Sc3Te4 (C2/m)

The starting structure is a calculated one from the Alexandria database (agm003289690).

Structure relaxed by r2SCAN in our DFT code. Also run on that structure: the hybrid HSE06 (our DFT code). Relaxed separately: PBEsol (our DFT code) and the machine-learned potential PET-MAD-S 1.6.

Computing times, on virtual CPUs of a shared AMD EPYC server
Method | k-points | One run
r2SCAN (our DFT code) | 10×6×10 | 1.9 min on 2 CPUs
r2SCAN (VASP) | 10×6×10 | not given
PBEsol (our DFT code) | 10×6×10 | 2 min on 1 CPU
r2SCAN+D3(BJ)-ATM (our DFT code) | 10×6×10 | 75 s on 2 CPUs
HSE06 (our DFT code) | 10×6×10 | 2.9 min on 16 CPUs
PET-MAD-S 1.6 | n/a | under 1 s on 1 CPU
One run is the wall time to compute the 7-atom cell from scratch, at fixed geometry with those k-points, plus any analysis of its bands, orbitals and charges, which differs between methods.

HSE06 tends to make a metal's bands too wide and its moments too large, so a GGA is often nearer to measurement. The density of states is a broadened average over interpolated bands, and can be 20% or more from the value at the Fermi level itself.

Property | r2SCAN | HSE06 | PBEsol | PET-MAD-S 1.6
Formation energy (eV/atom) | −1.460 | n/a | −1.263 | −1.465
Volume per atom (Å³) | 28.99 | n/a | 27.50 | 29.07
Bulk modulus (GPa) | n/a | n/a | 49 | 48
Density of states at E_F (states/eV per atom) | 0.50 | 0.39 | 0.51 | n/a
Shear modulus (GPa) | n/a | n/a | 29 | 27
Debye temperature from elasticity (K) | n/a | n/a | 250 | 246
Highest phonon at Γ (cm⁻¹) | n/a | n/a | 269 | 249

It has no band gap in r2SCAN, and the states at the Fermi level are mainly Sc d. It has none in HSE06 either.

At 0 K, PBEsol finds no imaginary vibration at the zone centre.

data_Sc3Te4
_symmetry_space_group_name_H-M 'C2/m'
_symmetry_Int_Tables_number 12
_cell_length_a 15.317
_cell_length_b 4.138
_cell_length_c 7.238
_cell_angle_alpha 90
_cell_angle_beta 117.81
_cell_angle_gamma 90
loop_
_atom_site_label
_atom_site_fract_x
_atom_site_fract_y
_atom_site_fract_z
Sc1 0 0 0
Sc2 0.2546 0 0.2726
Te1 0.1195 0 0.4519
Te2 0.3705 0 0.0345